Computed properties of Ta3NbPt4Si4 (Pm)

This crystal was derived from NbPtSi (Pnma) by replacing 75% of the Nb by Ta in an ordered pattern.

Method
Structure relaxed by r2SCAN in the program VASP. Relaxed separately: PBEsol (VASP) and the machine-learned potential PET-OMat-S.

Computing times, on virtual CPUs of a shared Intel Xeon server
Method | k-points | One run
r2SCAN (VASP) | 5×8×4 | not given
r2SCAN (GPAW) | 5×8×4 | 4.8 min on 8 CPUs
PBEsol (VASP) | 5×8×4 | not given
OFR2 (VASP) | 5×8×4 | not given
PET-OMat-S | n/a | under 1 s on 1 CPU
One run is the wall time to compute the 12-atom cell from scratch, at fixed geometry with those k-points, plus any analysis of its bands, orbitals and charges, which differs between methods.

The density of states is a broadened average over interpolated bands, and can be 20% or more from the value at the Fermi level itself.

Properties
Property | Method and value
Formation energy (eV/atom) | r2SCAN gives −0.780, PBEsol gives −0.798, PET-OMat-S gives −0.761
Volume per atom (Å³) | r2SCAN gives 15.13, PBEsol gives 14.93, PET-OMat-S gives 15.33
Bulk modulus (GPa) | PET-OMat-S gives 218
Density of states within 0.4 eV of E_F (states/eV per atom) | r2SCAN gives 0.49, PBEsol gives 0.53

It has no band gap in r2SCAN, and the states at the Fermi level are mainly Ta d and Pt d.

Stability
At 0 K, PET-OMat-S finds no imaginary vibration in a supercell of 48 atoms.

Structure
The crystal is monoclinic (Pm). Its primitive cell in POSCAR format:
Ta3NbPt4Si4
1.0
6.4458 0 0.0006
0 3.8091 0
0.0007 0 7.3954
Si Ta Nb Pt
4 3 1 4
Direct
0.771 0.25 0.3729
0.2294 0.75 0.6256
0.7302 0.75 0.8751
0.2702 0.25 0.1266
0.5262 0.25 0.6618
0.4742 0.75 0.3379
0.0259 0.25 0.8372
0.9744 0.75 0.1624
0.6508 0.25 0.0673
0.3478 0.75 0.9306
0.8471 0.75 0.5691
0.1529 0.25 0.4334